Relaxed structures from a DFT study of interstitial Al in Si2CN4 (Aea2)

They can include metastable forms and reference structures, such as a clean host or a free molecule. Learned potentials proposed many of the starting structures, and made any amorphous part.

A periodic cell (AlC12N48Si24, net moment 1 μB), relaxed in DD-RSH-CAM:
85
Lattice="10.9346 0 0 5.4673 -6.963 -7.2743 5.4673 6.963 -7.2743" pbc="T T T"
C 10.922 0.023 -14.337
C 16.384 0.05 -14.344
N 13.818 -1.141 -11.874
N 19.335 -1.11 -11.923
C 13.618 0.035 -11.906
C 19.129 0.063 -11.937
N 13.415 1.211 -11.891
N 18.921 1.235 -11.91
Si 7.684 -4.16 -9.729
Si 13.121 -4.113 -9.702
Si 10.381 -2.761 -9.699
Si 15.881 -2.802 -9.703
Si 11.434 2.883 -9.713
Si 16.924 2.861 -9.703
Si 14.183 4.173 -9.703
Si 8.71 4.262 -9.698
N 16.241 -1.158 -9.471
N 10.713 -1.119 -9.473
C 16.438 0.021 -9.503
C 10.902 0.058 -9.525
N 11.092 1.235 -9.538
N 16.638 1.199 -9.495
N 17.099 -3.794 -8.959
N 14.365 -3.177 -8.952
N 11.62 -3.707 -8.944
N 8.881 -3.167 -8.948
N 12.943 3.242 -8.948
N 7.472 3.318 -8.935
N 10.211 3.816 -8.942
N 15.676 3.772 -8.939
Si 5.98 -4.136 -7.279
Si 11.448 -4.091 -7.275
Si 8.704 -2.78 -7.286
Si 14.188 -2.773 -7.293
Si 7.654 2.869 -7.281
Si 13.114 2.868 -7.279
Si 10.378 4.197 -7.276
Si 15.861 4.173 -7.275
N 11.102 -5.735 -7.072
N 8.344 -1.138 -7.064
N 13.828 -1.13 -7.105
C 8.187 0.044 -7.107
C 13.643 0.047 -7.105
N 8.03 1.227 -7.112
N 5.588 -5.754 -6.998
N 13.462 1.225 -7.049
N 10.736 5.835 -7.041
N 16.217 5.806 -7.044
N 7.484 -3.735 -6.522
N 12.957 -3.705 -6.522
N 10.213 -3.151 -6.524
N 15.703 -3.131 -6.538
N 6.136 3.189 -6.509
N 11.609 3.249 -6.528
N 8.874 3.814 -6.513
N 14.349 3.805 -6.521
C 5.692 0.025 -4.998
Si 7.645 -4.103 -4.852
Si 13.127 -4.085 -4.851
Si 10.384 -2.768 -4.855
Si 4.905 -2.735 -4.87
Si 11.448 2.87 -4.86
Si 14.176 4.208 -4.859
Si 5.951 2.831 -4.833
Si 8.701 4.182 -4.843
C 10.917 0.05 -4.658
N 10.71 -1.123 -4.646
N 5.047 -1.016 -4.598
N 11.125 1.224 -4.642
N 5.422 1.193 -4.472
N 6.151 -3.651 -4.1
N 11.619 -3.706 -4.095
N 8.886 -3.171 -4.097
N 3.419 -3.145 -4.093
N 7.476 3.205 -4.101
N 12.942 3.278 -4.104
N 4.741 3.812 -4.091
N 10.211 3.798 -4.096
Al 4.093 0.222 -3.415
N 2.769 1.17 -2.494
N 3.142 -0.992 -2.374
N 8.379 -1.145 -2.214
C 8.181 0.03 -2.224
N 7.961 1.202 -2.2
C 2.306 -0.004 -1.989

A periodic cell (AlC12N48Si24, charge -1), relaxed in DD-RSH-CAM:
85
Lattice="10.9346 0 0 5.4673 -6.963 -7.2743 5.4673 6.963 -7.2743" pbc="T T T"
C 10.923 0.021 -14.333
C 16.385 0.048 -14.344
N 13.814 -1.136 -11.873
N 19.339 -1.107 -11.927
C 13.609 0.04 -11.909
C 19.128 0.065 -11.938
N 13.404 1.216 -11.897
N 18.912 1.237 -11.91
Si 7.686 -4.179 -9.732
Si 13.119 -4.119 -9.703
Si 10.38 -2.767 -9.702
Si 15.882 -2.806 -9.695
Si 11.425 2.89 -9.718
Si 16.925 2.866 -9.697
Si 14.18 4.174 -9.697
Si 8.705 4.286 -9.693
N 11.094 1.233 -9.558
N 16.234 -1.157 -9.477
N 10.713 -1.12 -9.473
C 16.436 0.021 -9.506
C 10.902 0.057 -9.533
N 16.639 1.198 -9.505
N 17.099 -3.796 -8.953
N 14.364 -3.182 -8.953
N 11.622 -3.706 -8.939
N 8.882 -3.173 -8.948
N 12.937 3.244 -8.945
N 7.466 3.325 -8.931
N 10.207 3.811 -8.931
N 15.67 3.769 -8.93
Si 5.969 -4.133 -7.27
Si 11.449 -4.091 -7.272
Si 8.702 -2.774 -7.287
Si 14.191 -2.774 -7.291
Si 7.653 2.859 -7.279
Si 13.112 2.866 -7.276
Si 10.374 4.194 -7.271
Si 15.87 4.163 -7.261
N 8.095 1.235 -7.165
N 11.102 -5.736 -7.07
N 8.383 -1.132 -7.087
N 13.798 -1.134 -7.136
C 8.207 0.048 -7.118
C 13.63 0.044 -7.115
N 13.447 1.222 -7.053
N 5.582 -5.755 -6.987
N 10.744 5.832 -7.032
N 16.215 5.803 -7.035
N 7.482 -3.734 -6.526
N 12.956 -3.705 -6.518
N 10.211 -3.159 -6.518
N 15.697 -3.126 -6.532
N 6.139 3.175 -6.5
N 11.607 3.248 -6.522
N 8.87 3.82 -6.508
N 14.348 3.804 -6.52
C 5.831 0.008 -5.065
Si 7.634 -4.09 -4.853
Si 10.383 -2.77 -4.851
Si 4.91 -2.665 -4.861
Si 11.445 2.871 -4.855
Si 14.184 4.205 -4.854
Si 13.134 -4.076 -4.842
Si 5.936 2.763 -4.82
Si 8.69 4.181 -4.838
N 10.71 -1.125 -4.651
C 10.912 0.05 -4.659
N 5.012 -0.977 -4.597
N 11.114 1.225 -4.644
N 5.404 1.17 -4.463
N 11.618 -3.706 -4.092
N 6.149 -3.642 -4.099
N 8.888 -3.176 -4.09
N 3.42 -3.141 -4.088
N 7.474 3.204 -4.097
N 12.936 3.29 -4.106
N 4.748 3.813 -4.092
N 10.207 3.8 -4.092
Al 4.103 0.21 -3.45
N 2.762 1.162 -2.501
N 3.155 -0.979 -2.336
N 8.384 -1.145 -2.205
C 8.183 0.03 -2.217
N 7.974 1.203 -2.176
C 2.259 -0.007 -1.995

A periodic cell (AlC12N48Si24, charge -2, net moment 1 μB), relaxed in DD-RSH-CAM:
85
Lattice="10.9346 0 0 5.4673 -6.963 -7.2743 5.4673 6.963 -7.2743" pbc="T T T"
C 16.409 -0.025 -14.303
Al 11.952 -0.163 -13.69
C 13.34 -0.108 -12.257
N 19.395 -1.166 -11.892
C 19.172 0.007 -11.931
N 18.961 1.18 -11.926
N 13.85 -1.204 -11.788
N 13.514 1.101 -11.784
Si 7.668 -4.142 -9.69
Si 15.858 -2.81 -9.7
Si 11.482 2.8 -9.677
Si 16.939 2.779 -9.696
Si 8.735 4.118 -9.675
Si 13.279 -4.339 -9.595
Si 10.462 -2.878 -9.646
Si 14.217 4.255 -9.645
N 16.319 -1.21 -9.472
C 16.498 -0.038 -9.53
N 16.732 1.125 -9.529
N 10.796 -1.222 -9.407
C 10.974 -0.04 -9.438
N 11.131 1.144 -9.421
N 17.099 -3.761 -8.957
N 11.671 -3.873 -8.918
N 8.919 -3.241 -8.916
N 14.356 -3.098 -8.931
N 7.504 3.185 -8.92
N 12.953 3.256 -8.92
N 15.685 3.607 -8.929
N 10.227 3.728 -8.917
Si 5.906 -4.231 -7.319
Si 14.202 -2.788 -7.265
Si 13.136 2.845 -7.273
Si 15.85 4.151 -7.317
N 16.166 5.819 -7.26
N 5.464 -5.874 -7.246
Si 11.474 -4.181 -7.247
Si 8.677 -2.898 -7.243
Si 7.661 2.8 -7.245
Si 10.386 4.12 -7.247
C 8.134 -0.057 -7.059
N 7.944 1.124 -7.055
N 13.446 1.188 -7.094
N 10.702 5.771 -7.065
N 8.32 -1.237 -7.032
N 13.9 -1.147 -6.951
C 13.674 0.021 -7.049
N 11.17 -5.821 -6.949
N 7.445 -3.885 -6.522
N 12.958 -3.72 -6.492
N 10.202 -3.253 -6.5
N 15.692 -3.211 -6.501
N 11.636 3.204 -6.493
N 6.181 3.264 -6.471
N 8.898 3.716 -6.487
N 14.377 3.738 -6.485
Si 7.678 -4.271 -4.807
Si 13.133 -4.131 -4.841
Si 4.954 -2.85 -4.835
Si 10.36 -2.838 -4.831
Si 6.038 2.795 -4.804
Si 11.465 2.816 -4.828
Si 14.236 4.136 -4.827
Si 8.688 4.16 -4.79
N 10.746 -1.189 -4.676
C 5.461 -0.026 -4.652
C 10.955 -0.016 -4.664
N 5.594 1.158 -4.677
N 5.304 -1.207 -4.602
N 11.19 1.154 -4.633
N 6.147 -3.815 -4.073
N 11.629 -3.759 -4.082
N 3.433 -3.206 -4.072
N 8.857 -3.172 -4.074
N 12.982 3.215 -4.079
N 4.8 3.746 -4.05
N 10.232 3.735 -4.079
N 7.547 3.062 -4.027
N 2.918 -1.194 -2.175
C 2.738 -0.015 -2.236
N 2.552 1.162 -2.24
N 8.623 -1.131 -1.96
N 8.432 1.197 -1.842
C 9.001 0.05 -1.513
C 10.143 0.041 -0.526

A periodic cell (AlC12N48Si24, charge -4, net moment 1 μB), relaxed in DD-RSH-CAM:
85
Lattice="10.9346 0 0 5.4673 -6.963 -7.2743 5.4673 6.963 -7.2743" pbc="T T T"
Al 12.377 -0.131 -14.329
C 16.419 -0.047 -14.283
C 13.327 -0.09 -12.488
N 13.716 -1.212 -11.915
N 19.367 -1.168 -11.859
C 19.172 0.011 -11.91
N 13.458 1.073 -11.867
N 18.973 1.188 -11.913
Si 15.84 -2.798 -9.701
Si 11.479 2.796 -9.674
Si 16.958 2.796 -9.687
Si 13.28 -4.359 -9.591
Si 7.672 -4.269 -9.643
Si 10.45 -2.898 -9.638
N 16.768 1.13 -9.563
Si 14.222 4.242 -9.632
Si 8.727 4.264 -9.628
N 16.184 -1.164 -9.468
C 16.454 -0.014 -9.544
N 10.811 -1.239 -9.397
C 10.992 -0.057 -9.441
N 11.15 1.127 -9.423
N 17.094 -3.688 -8.961
N 11.669 -3.888 -8.908
N 8.915 -3.235 -8.922
N 14.34 -3.107 -8.925
N 7.514 3.185 -8.927
N 12.958 3.238 -8.91
N 15.682 3.581 -8.915
N 10.238 3.712 -8.912
N 16.425 -5.855 -7.31
Si 5.892 -4.227 -7.345
Si 8.673 -2.907 -7.26
Si 14.192 -2.799 -7.259
Si 7.657 2.802 -7.264
Si 13.15 2.858 -7.256
Si 10.389 4.1 -7.254
Si 15.871 4.198 -7.315
N 16.248 5.836 -7.307
Si 11.471 -4.2 -7.238
C 8.137 -0.059 -7.065
N 7.917 1.115 -7.066
N 13.481 1.198 -7.065
N 8.355 -1.234 -7.033
N 13.872 -1.15 -6.967
C 13.677 0.024 -7.039
N 10.735 5.747 -7.02
N 11.183 -5.84 -6.933
N 7.426 -3.852 -6.533
N 12.951 -3.724 -6.477
N 10.196 -3.269 -6.495
N 15.674 -3.216 -6.494
N 11.646 3.197 -6.48
N 6.183 3.258 -6.474
N 8.912 3.672 -6.492
N 14.385 3.768 -6.475
Si 7.657 -4.294 -4.833
Si 13.15 -4.109 -4.814
Si 4.941 -2.85 -4.824
Si 10.349 -2.846 -4.827
Si 6.037 2.801 -4.808
Si 11.463 2.826 -4.808
Si 14.221 4.123 -4.8
Si 8.657 4.18 -4.816
N 5.355 -1.21 -4.657
N 10.72 -1.188 -4.686
C 5.472 -0.025 -4.67
C 10.92 -0.012 -4.662
N 5.599 1.161 -4.689
N 11.12 1.164 -4.642
N 6.144 -3.813 -4.068
N 11.628 -3.75 -4.077
N 8.851 -3.195 -4.068
N 12.976 3.188 -4.059
N 10.217 3.77 -4.088
N 3.431 -3.174 -4.049
N 7.545 3.056 -4.025
N 4.798 3.741 -4.044
N 3.022 -1.12 -2.115
N 2.548 1.125 -2.135
N 8.637 -1.153 -1.924
N 8.433 1.18 -1.84
C 2.479 -0.056 -1.562
C 9.029 0.04 -1.481
C 10.167 0.048 -0.508

A periodic cell (AlC12N48Si24, charge -5), relaxed in DD-RSH-CAM:
85
Lattice="10.9346 0 0 5.4673 -6.963 -7.2743 5.4673 6.963 -7.2743" pbc="T T T"
Al 12.355 -0.127 -14.335
C 16.42 -0.041 -14.29
C 13.336 -0.088 -12.501
N 13.734 -1.205 -11.918
N 19.362 -1.172 -11.869
C 19.171 0.007 -11.924
N 13.463 1.074 -11.875
N 18.968 1.184 -11.914
Si 15.838 -2.808 -9.698
Si 11.479 2.796 -9.678
Si 16.954 2.795 -9.683
Si 13.303 -4.383 -9.591
Si 7.664 -4.269 -9.639
Si 10.445 -2.902 -9.64
C 16.474 -0.021 -9.556
N 16.785 1.124 -9.571
Si 8.725 4.265 -9.629
Si 14.216 4.266 -9.619
N 16.212 -1.173 -9.487
C 10.966 -0.054 -9.455
N 10.789 -1.236 -9.409
N 11.115 1.13 -9.438
N 17.091 -3.69 -8.955
N 11.667 -3.872 -8.913
N 8.91 -3.234 -8.922
N 14.334 -3.082 -8.928
N 7.516 3.182 -8.929
N 12.958 3.202 -8.921
N 15.676 3.557 -8.911
N 10.238 3.716 -8.915
N 5.505 -5.843 -7.253
Si 5.896 -4.242 -7.331
Si 11.48 -4.194 -7.251
Si 8.679 -2.906 -7.258
Si 14.196 -2.799 -7.262
Si 7.652 2.81 -7.263
Si 13.144 2.857 -7.264
Si 10.388 4.107 -7.257
Si 15.868 4.212 -7.322
N 16.272 5.82 -7.287
C 8.15 -0.053 -7.068
N 7.928 1.12 -7.068
N 13.449 1.19 -7.056
N 8.371 -1.227 -7.038
N 13.864 -1.152 -6.951
C 13.659 0.02 -7.028
N 10.729 5.754 -7.021
N 11.181 -5.834 -6.939
N 7.432 -3.833 -6.526
N 12.954 -3.721 -6.477
N 10.203 -3.266 -6.496
N 15.681 -3.192 -6.499
N 6.179 3.245 -6.477
N 11.641 3.203 -6.482
N 8.911 3.677 -6.495
N 14.383 3.743 -6.473
Si 7.659 -4.292 -4.833
Si 13.15 -4.112 -4.817
Si 10.343 -2.851 -4.821
Si 4.941 -2.848 -4.829
Si 6.038 2.808 -4.81
Si 11.459 2.827 -4.809
Si 14.219 4.116 -4.81
Si 8.654 4.182 -4.815
N 10.72 -1.19 -4.685
C 5.473 -0.022 -4.658
C 10.917 -0.013 -4.661
N 5.602 1.163 -4.683
N 11.122 1.163 -4.657
N 5.349 -1.207 -4.644
N 6.141 -3.81 -4.071
N 11.63 -3.752 -4.077
N 8.849 -3.203 -4.072
N 12.97 3.19 -4.057
N 10.215 3.769 -4.09
N 3.431 -3.177 -4.05
N 7.539 3.07 -4.029
N 4.79 3.736 -4.044
N 2.561 1.124 -2.155
N 3.02 -1.12 -2.117
N 8.461 1.192 -1.866
N 8.599 -1.188 -1.841
C 2.479 -0.05 -1.566
C 9.092 0.041 -1.423
C 10.152 0.051 -0.525

A periodic cell (AlC12N48Si24, charge -3), relaxed in HSE06:
85
Lattice="10.9346 0 0 5.4673 -6.963 -7.2743 5.4673 6.963 -7.2743" pbc="T T T"
C 10.974 0.003 -14.305
C 16.438 0.018 -14.309
N 19.372 -1.208 -11.879
C 13.746 0.028 -11.864
C 19.178 -0.03 -11.926
N 18.984 1.149 -11.926
N 13.922 -1.159 -11.843
N 13.571 1.215 -11.828
Si 8.629 4.231 -9.755
Si 7.698 -4.29 -9.723
Si 13.207 -4.226 -9.7
Si 10.419 -2.842 -9.68
Si 15.916 -2.848 -9.694
Si 16.978 2.813 -9.669
Si 11.457 2.883 -9.692
Si 14.221 4.282 -9.693
N 10.739 -1.16 -9.485
N 16.28 -1.204 -9.505
C 10.895 0.033 -9.486
C 16.437 -0.015 -9.498
N 11.068 1.227 -9.464
N 16.559 1.176 -9.47
N 12.987 3.227 -8.95
N 10.222 3.885 -8.976
N 17.141 -3.787 -8.938
N 11.688 -3.748 -8.944
N 8.938 -3.302 -8.919
N 14.396 -3.166 -8.949
N 7.552 3.145 -8.92
N 15.733 3.768 -8.945
Si 6.076 -4.142 -7.268
Si 11.505 -4.122 -7.274
Si 14.252 -2.832 -7.281
Si 13.145 2.835 -7.287
Si 15.906 4.142 -7.284
Si 10.407 4.164 -7.278
Si 8.775 -2.72 -7.246
Si 7.722 2.697 -7.24
N 8.37 -1.143 -7.073
C 13.699 -0.001 -7.063
N 13.512 1.184 -7.058
N 5.688 -5.774 -6.983
N 11.089 -5.751 -7
N 13.882 -1.187 -7.02
N 8.002 1.127 -6.954
N 5.333 5.779 -7
N 10.836 5.787 -6.985
N 7.582 -3.789 -6.509
N 13.031 -3.783 -6.521
N 15.772 -3.18 -6.531
N 10.341 -3.114 -6.488
C 8.5 0.017 -6.458
N 11.615 3.134 -6.516
N 6.182 3.187 -6.525
N 8.904 3.821 -6.527
N 14.387 3.762 -6.523
Si 13.194 -4.171 -4.855
Si 4.982 -2.829 -4.851
Si 6.042 2.82 -4.86
Si 8.765 4.15 -4.853
Si 7.757 -4.1 -4.835
Si 10.53 -2.759 -4.79
Si 11.507 2.747 -4.807
Si 14.238 4.119 -4.848
N 5.281 -1.18 -4.604
C 5.471 0.005 -4.619
Al 9.379 0.112 -4.633
N 5.64 1.19 -4.595
N 10.878 -1.113 -4.38
N 11.1 1.103 -4.432
N 11.694 -3.824 -4.085
N 6.23 -3.746 -4.094
N 3.514 -3.287 -4.106
N 8.975 -3.13 -4.102
N 7.537 3.212 -4.105
N 13.008 3.204 -4.109
N 10.268 3.734 -4.097
N 4.813 3.768 -4.092
C 11.634 -0.063 -4.018
C 12.892 -0.108 -2.975
C 8.471 0.06 -2.768
N 2.392 -1.295 -2.695
N 2.364 1.023 -2.462
N 8.082 1.161 -2.161
N 8.41 -1.1 -2.134

A periodic cell (AlC12N48Si24, net moment 1 μB), relaxed in HSE06:
85
Lattice="10.9346 0 0 5.4673 -6.963 -7.2743 5.4673 6.963 -7.2743" pbc="T T T"
C 10.977 -0.056 -14.37
C 16.358 -0.017 -14.331
N 13.758 -1.243 -11.984
C 13.664 -0.047 -11.957
N 19.318 -1.234 -11.861
C 19.169 -0.045 -11.936
N 13.542 1.146 -11.904
N 19.023 1.144 -11.949
C 16.13 -0.023 -9.899
Si 7.686 -4.21 -9.719
Si 13.177 -4.187 -9.698
Si 10.428 -2.872 -9.717
Si 15.915 -2.806 -9.692
Si 16.966 2.706 -9.729
Si 11.487 2.769 -9.714
Si 8.743 4.083 -9.708
Si 14.231 4.095 -9.711
N 10.771 -1.236 -9.457
C 10.955 -0.051 -9.483
N 11.131 1.135 -9.463
N 16.831 0.998 -9.439
N 16.432 -1.185 -9.313
N 11.653 -3.826 -8.963
N 17.114 -3.822 -8.96
N 8.922 -3.269 -8.973
N 14.383 -3.182 -8.966
N 7.531 3.113 -8.958
N 12.994 3.151 -8.962
N 10.263 3.729 -8.964
N 15.729 3.651 -8.965
Al 6.796 -0.228 -8.265
Si 6.02 -4.198 -7.287
Si 11.461 -4.163 -7.285
Si 8.733 -2.825 -7.316
Si 14.216 -2.844 -7.286
N 8.182 -1.179 -7.338
Si 7.692 2.719 -7.279
Si 13.16 2.794 -7.285
Si 10.416 4.105 -7.29
Si 15.907 4.08 -7.302
N 7.797 0.999 -7.172
N 16.284 5.72 -7.124
N 10.706 5.76 -7.053
N 5.672 -5.831 -7.023
N 11.069 -5.792 -7.016
N 13.878 -1.21 -7.005
C 13.69 -0.026 -7.047
N 13.515 1.159 -7.036
C 8.598 -0.007 -6.863
N 7.531 -3.803 -6.54
N 12.984 -3.803 -6.546
N 15.729 -3.232 -6.539
N 10.255 -3.147 -6.547
N 6.185 3.13 -6.528
N 11.657 3.178 -6.53
N 8.932 3.65 -6.522
N 14.39 3.748 -6.539
Si 7.701 -4.186 -4.87
Si 13.155 -4.189 -4.879
Si 4.957 -2.873 -4.861
Si 10.431 -2.83 -4.857
Si 6.024 2.768 -4.854
Si 11.472 2.803 -4.858
Si 8.744 4.099 -4.864
Si 14.223 4.099 -4.862
N 5.339 -1.24 -4.627
N 10.838 -1.214 -4.557
C 5.487 -0.049 -4.626
C 10.945 -0.018 -4.619
N 5.635 1.141 -4.59
N 11.069 1.176 -4.61
N 11.633 -3.852 -4.128
N 6.182 -3.834 -4.115
N 3.44 -3.233 -4.113
N 8.911 -3.204 -4.118
N 7.543 3.116 -4.103
N 12.999 3.133 -4.116
N 4.805 3.739 -4.117
N 10.274 3.808 -4.102
N 2.916 -1.251 -2.178
N 8.455 -1.225 -2.163
C 2.729 -0.068 -2.215
C 8.268 -0.039 -2.181
N 2.539 1.115 -2.202
N 8.088 1.148 -2.144

A periodic cell (AlC12N48Si24, charge -3), relaxed in DD-RSH-CAM:
85
Lattice="10.9346 0 0 5.4673 -6.963 -7.2743 5.4673 6.963 -7.2743" pbc="T T T"
C 10.971 0.001 -14.328
C 16.441 0.016 -14.329
N 13.939 -1.152 -11.865
N 19.401 -1.196 -11.908
C 13.739 0.025 -11.884
C 19.185 -0.028 -11.947
N 18.971 1.14 -11.946
N 13.541 1.201 -11.856
Si 8.622 4.232 -9.753
Si 7.687 -4.278 -9.715
Si 13.203 -4.227 -9.693
Si 10.418 -2.843 -9.667
Si 15.911 -2.844 -9.682
Si 16.976 2.808 -9.656
Si 11.455 2.879 -9.682
Si 14.224 4.277 -9.685
N 10.733 -1.157 -9.5
N 16.247 -1.194 -9.517
C 10.904 0.027 -9.499
C 16.433 -0.016 -9.506
N 11.092 1.212 -9.482
N 16.586 1.164 -9.485
N 10.209 3.862 -8.961
N 17.142 -3.765 -8.918
N 11.691 -3.737 -8.925
N 8.938 -3.303 -8.905
N 14.403 -3.186 -8.931
N 7.538 3.168 -8.903
N 12.978 3.239 -8.934
N 15.725 3.746 -8.924
Si 6.073 -4.144 -7.256
Si 11.509 -4.124 -7.258
Si 14.249 -2.83 -7.271
Si 13.144 2.834 -7.277
Si 15.905 4.14 -7.27
Si 10.405 4.164 -7.27
Si 8.773 -2.72 -7.231
Si 7.72 2.701 -7.229
N 8.4 -1.137 -7.07
C 13.698 0 -7.08
N 13.49 1.175 -7.073
N 5.707 -5.787 -7.012
N 11.12 -5.763 -7.019
N 13.903 -1.174 -7.046
N 7.996 1.128 -6.966
N 5.309 5.788 -7.027
N 10.812 5.796 -7.013
N 7.567 -3.769 -6.489
N 13.025 -3.762 -6.499
N 15.759 -3.2 -6.514
N 10.331 -3.14 -6.468
C 8.508 0.029 -6.473
N 6.189 3.204 -6.504
N 11.624 3.152 -6.5
N 14.392 3.744 -6.504
N 8.916 3.798 -6.506
Si 13.195 -4.174 -4.842
Si 7.752 -4.103 -4.824
Si 4.982 -2.825 -4.841
Si 10.533 -2.77 -4.776
Si 6.04 2.821 -4.847
Si 11.505 2.753 -4.797
Si 14.238 4.122 -4.837
Si 8.764 4.151 -4.843
Al 9.403 0.117 -4.651
N 5.267 -1.171 -4.627
C 5.474 0.005 -4.639
N 5.661 1.18 -4.621
N 10.873 -1.114 -4.393
N 11.119 1.096 -4.443
N 11.705 -3.814 -4.064
N 6.233 -3.73 -4.077
N 3.518 -3.295 -4.096
N 8.983 -3.157 -4.086
N 7.527 3.233 -4.09
N 12.995 3.229 -4.094
N 4.801 3.748 -4.071
N 10.257 3.719 -4.076
C 11.633 -0.07 -4.028
C 12.896 -0.104 -2.975
C 8.479 0.062 -2.792
N 2.416 -1.277 -2.698
N 2.329 1.037 -2.482
N 8.431 -1.099 -2.172
N 8.071 1.157 -2.197

A periodic cell (AlC12N48Si24, charge +2, atomic moments summing to 0.6 μB), relaxed in r2SCAN:
85
Lattice="10.9346 0 0 5.4673 -6.963 -7.2743 5.4673 6.963 -7.2743" pbc="T T T"
C 21.718 -0.083 -14.372
C 16.386 0.028 -14.292
N 13.63 -1.123 -12.457
C 13.567 0.057 -12.026
N 19.312 -1.128 -11.857
C 19.18 0.072 -11.875
N 13.489 1.202 -11.754
N 19.054 1.272 -11.828
Si 7.641 -4.14 -9.732
Si 13.136 -4.137 -9.684
Si 10.386 -2.831 -9.692
Si 15.867 -2.848 -9.675
Si 11.438 2.8 -9.676
Si 16.89 2.775 -9.714
Si 14.176 4.155 -9.668
Si 8.693 4.126 -9.644
C 16.446 -0.05 -9.451
N 10.694 -1.197 -9.405
N 16.31 -1.247 -9.42
C 10.866 -0.003 -9.423
N 16.584 1.147 -9.425
N 11.035 1.192 -9.384
N 17.061 -3.89 -8.955
N 11.618 -3.782 -8.943
N 8.88 -3.265 -8.938
N 14.344 -3.156 -8.94
N 7.477 3.123 -8.938
N 12.95 3.175 -8.936
N 15.684 3.732 -8.941
N 10.226 3.812 -8.946
Si 5.997 -4.282 -7.257
Si 11.476 -4.11 -7.26
Si 8.708 -2.885 -7.268
Si 14.221 -2.806 -7.257
Si 7.626 2.65 -7.295
Si 13.125 2.826 -7.26
Si 15.876 4.082 -7.272
Si 10.404 4.179 -7.29
N 5.99 -5.984 -7.076
N 5.755 5.616 -7.052
N 11.173 -5.765 -6.991
N 8.307 -1.256 -7.04
N 13.962 -1.156 -6.99
C 8.252 -0.062 -7.014
C 13.722 0.026 -6.997
Al 7.62 5.498 -7.032
N 10.6 5.819 -6.982
N 8.218 1.15 -6.924
N 13.495 1.213 -6.943
N 8.745 3.879 -6.61
N 7.501 -3.835 -6.493
N 12.967 -3.721 -6.503
N 15.7 -3.305 -6.496
N 10.224 -3.19 -6.513
N 6.135 3.046 -6.523
N 11.58 3.206 -6.527
N 14.337 3.848 -6.53
Si 11.435 2.847 -4.852
Si 7.636 -4.076 -4.809
Si 13.123 -4.089 -4.83
Si 4.918 -2.824 -4.842
Si 10.385 -2.788 -4.844
Si 5.969 2.789 -4.82
Si 8.695 4.157 -4.846
Si 14.188 4.205 -4.848
N 5.368 -1.214 -4.635
N 10.762 -1.158 -4.605
C 5.519 -0.02 -4.59
C 10.9 0.04 -4.609
N 11.039 1.24 -4.55
N 5.676 1.172 -4.476
N 6.113 -3.81 -4.077
N 11.591 -3.776 -4.094
N 8.865 -3.14 -4.082
N 3.366 -3.044 -4.061
N 7.484 3.244 -4.088
N 12.949 3.226 -4.111
N 4.759 3.786 -4.102
N 10.209 3.857 -4.122
N 2.573 1.111 -2.344
C 8.224 0.012 -2.17
N 8.064 1.206 -2.2
N 8.386 -1.182 -2.084
C 2.672 -0.028 -2.048
N 2.745 -1.217 -1.617

A periodic cell (AlC12N48Si24, charge -3), relaxed in r2SCAN:
85
Lattice="10.9346 0 0 5.4673 -6.963 -7.2743 5.4673 6.963 -7.2743" pbc="T T T"
C 10.971 0.003 -14.303
C 16.439 0.02 -14.299
N 19.36 -1.217 -11.867
C 13.752 0.03 -11.858
C 19.17 -0.032 -11.921
N 18.979 1.154 -11.915
N 13.922 -1.165 -11.832
N 13.584 1.224 -11.815
Si 8.635 4.228 -9.756
Si 7.698 -4.29 -9.727
Si 13.206 -4.223 -9.703
Si 10.419 -2.843 -9.684
Si 15.919 -2.849 -9.7
Si 16.98 2.816 -9.675
Si 11.46 2.885 -9.693
Si 14.224 4.277 -9.696
N 10.736 -1.166 -9.478
N 16.292 -1.211 -9.503
C 10.889 0.034 -9.484
C 16.441 -0.014 -9.499
N 11.055 1.236 -9.457
N 16.554 1.184 -9.467
N 14.395 -3.158 -8.957
N 12.994 3.218 -8.957
N 10.229 3.894 -8.979
N 11.686 -3.753 -8.948
N 17.139 -3.794 -8.943
N 8.936 -3.3 -8.927
N 7.558 3.137 -8.927
N 15.737 3.773 -8.949
Si 6.079 -4.142 -7.271
Si 11.505 -4.119 -7.276
Si 14.255 -2.833 -7.285
Si 8.774 -2.722 -7.254
Si 13.144 2.835 -7.291
Si 15.905 4.14 -7.286
Si 10.41 4.165 -7.28
Si 7.72 2.699 -7.246
N 8.347 -1.149 -7.08
C 13.705 -0.001 -7.055
N 5.683 -5.767 -6.975
N 11.079 -5.741 -6.985
N 13.884 -1.194 -7.006
N 7.993 1.128 -6.953
N 13.523 1.192 -7.046
N 5.334 5.773 -6.993
N 10.849 5.781 -6.969
N 7.589 -3.798 -6.517
N 13.035 -3.788 -6.527
N 15.776 -3.174 -6.538
N 10.343 -3.103 -6.495
C 8.495 0.012 -6.455
N 11.613 3.128 -6.52
N 6.18 3.183 -6.53
N 8.901 3.826 -6.535
N 14.383 3.767 -6.529
Si 13.192 -4.17 -4.859
Si 4.985 -2.832 -4.856
Si 6.043 2.822 -4.864
Si 8.765 4.149 -4.858
Si 14.239 4.117 -4.853
Si 7.757 -4.099 -4.84
Si 10.527 -2.757 -4.795
Si 11.505 2.749 -4.81
N 5.285 -1.188 -4.596
C 5.474 0.004 -4.617
Al 9.376 0.116 -4.633
N 5.639 1.197 -4.588
N 10.872 -1.115 -4.382
N 11.089 1.112 -4.432
N 6.229 -3.754 -4.097
N 11.689 -3.826 -4.093
N 3.514 -3.285 -4.112
N 8.97 -3.123 -4.109
N 7.541 3.208 -4.109
N 13.013 3.195 -4.116
N 10.271 3.743 -4.104
N 4.816 3.776 -4.097
C 11.64 -0.061 -4.023
C 12.897 -0.107 -2.97
C 8.467 0.058 -2.763
N 2.386 -1.304 -2.686
N 2.38 1.023 -2.446
N 8.403 -1.107 -2.121
N 8.081 1.164 -2.148
